Relaxed structures: BaZrO3

In BaZrO3, one Zr atom in 8 was replaced by V, Fe or Ga. All runs used one cell of 40 atoms, in which the atoms and the lattice relaxed.

V substituting for Zr in BaZrO3 (Pm-3m), 1 in 8, spin-polarized, relaxed in PBEsol (VASP):
{"group": "P4mm", "cell": {"a": 8.324, "c": 8.334}, "sites": [["Ba", "4d", 0.2518, 0.2518, 0.9994], ["Ba", "4d", 0.2521, 0.2521, 0.4895], ["O", "1a", 0, 0, 0.4964], ["O", "1a", 0, 0, 0.9975], ["O", "1b", 0.5, 0.5, 0.0217], ["O", "1b", 0.5, 0.5, 0.4903], ["O", "2c", 0, 0.5, 0.4978], ["O", "2c", 0, 0.5, 0.9991], ["O", "4e", 0, 0.2504, 0.2483], ["O", "4e", 0, 0.2507, 0.748], ["O", "4f", 0.2523, 0.5, 0.7547], ["O", "4f", 0.2577, 0.5, 0.2497], ["V", "1b", 0.5, 0.5, 0.2343], ["Zr", "1a", 0, 0, 0.2463], ["Zr", "1a", 0, 0, 0.7458], ["Zr", "1b", 0.5, 0.5, 0.732], ["Zr", "2c", 0, 0.5, 0.2469], ["Zr", "2c", 0, 0.5, 0.7475]]}

Fe substituting for Zr in BaZrO3 (Pm-3m), 1 in 8, spin-polarized, relaxed in PBEsol (VASP):
{"group": "Pm-3m", "cell": {"a": 8.321}, "sites": [["Ba", "8g", 0.2535, 0.2535, 0.2535], ["Fe", "1b", 0.5, 0.5, 0.5], ["O", "6e", 0, 0, 0.2508], ["O", "6f", 0.2587, 0.5, 0.5], ["O", "12h", 0, 0.2511, 0.5], ["Zr", "1a", 0, 0, 0], ["Zr", "3c", 0, 0.5, 0.5], ["Zr", "3d", 0, 0, 0.5]]}

Ga substituting for Zr in BaZrO3 (Pm-3m), 1 in 8, relaxed in PBEsol (VASP):
{"group": "Pm-3m", "cell": {"a": 8.342}, "sites": [["Ba", "8g", 0.2548, 0.2548, 0.2548], ["Ga", "1b", 0.5, 0.5, 0.5], ["O", "6e", 0, 0, 0.2505], ["O", "6f", 0.2533, 0.5, 0.5], ["O", "12h", 0, 0.2502, 0.5], ["Zr", "1a", 0, 0, 0], ["Zr", "3c", 0, 0.5, 0.5], ["Zr", "3d", 0, 0, 0.5]]}
